Relaxed structures: VTaC2

In VTaC2, every Ta atom was replaced by Zr or Nb. Each began in the structure of VTaC2, and the atoms and the lattice relaxed within its symmetry.

VTaC2 (P-6m2), relaxed in AM05 (Quantum ESPRESSO):
{"group": "P-6m2", "cell": {"a": 3.579, "c": 4.228}, "sites": [["C", "1c", "1/3", "2/3", 0], ["C", "1f", "2/3", "1/3", 0.5], ["Ta", "1d", "1/3", "2/3", 0.5], ["V", "1e", "2/3", "1/3", 0]]}

VZrC2 (P-6m2), relaxed in AM05 (Quantum ESPRESSO):
{"group": "P-6m2", "cell": {"a": 3.672, "c": 4.357}, "sites": [["C", "1c", "1/3", "2/3", 0], ["C", "1f", "2/3", "1/3", 0.5], ["V", "1e", "2/3", "1/3", 0], ["Zr", "1d", "1/3", "2/3", 0.5]]}

VZrC2 (P-6m2), relaxed in r2SCAN (our DFT code):
{"group": "P-6m2", "cell": {"a": 3.696, "c": 4.397}, "sites": [["C", "1c", "1/3", "2/3", 0], ["C", "1f", "2/3", "1/3", 0.5], ["V", "1e", "2/3", "1/3", 0], ["Zr", "1d", "1/3", "2/3", 0.5]]}

VNbC2 (P-6m2), relaxed in AM05 (Quantum ESPRESSO):
{"group": "P-6m2", "cell": {"a": 3.574, "c": 4.235}, "sites": [["C", "1c", "1/3", "2/3", 0], ["C", "1f", "2/3", "1/3", 0.5], ["Nb", "1d", "1/3", "2/3", 0.5], ["V", "1e", "2/3", "1/3", 0]]}

VZrC2 (P-6m2), held on the lattice of VTaC2, relaxed in PBEsol (our DFT code):
{"group": "P-6m2", "cell": {"a": 3.579, "c": 4.231}, "sites": [["C", "1c", "1/3", "2/3", 0], ["C", "1f", "2/3", "1/3", 0.5], ["V", "1e", "2/3", "1/3", 0], ["Zr", "1d", "1/3", "2/3", 0.5]]}

VZrC2 (P-6m2), held on the lattice of VTaC2, relaxed in AM05 (Quantum ESPRESSO):
{"group": "P-6m2", "cell": {"a": 3.579, "c": 4.228}, "sites": [["C", "1c", "1/3", "2/3", 0], ["C", "1f", "2/3", "1/3", 0.5], ["V", "1e", "2/3", "1/3", 0], ["Zr", "1d", "1/3", "2/3", 0.5]]}

VZrC2 (P-6m2), held on the lattice of VTaC2, relaxed in r2SCAN (our DFT code):
{"group": "P-6m2", "cell": {"a": 3.593, "c": 4.26}, "sites": [["C", "1c", "1/3", "2/3", 0], ["C", "1f", "2/3", "1/3", 0.5], ["V", "1e", "2/3", "1/3", 0], ["Zr", "1d", "1/3", "2/3", 0.5]]}
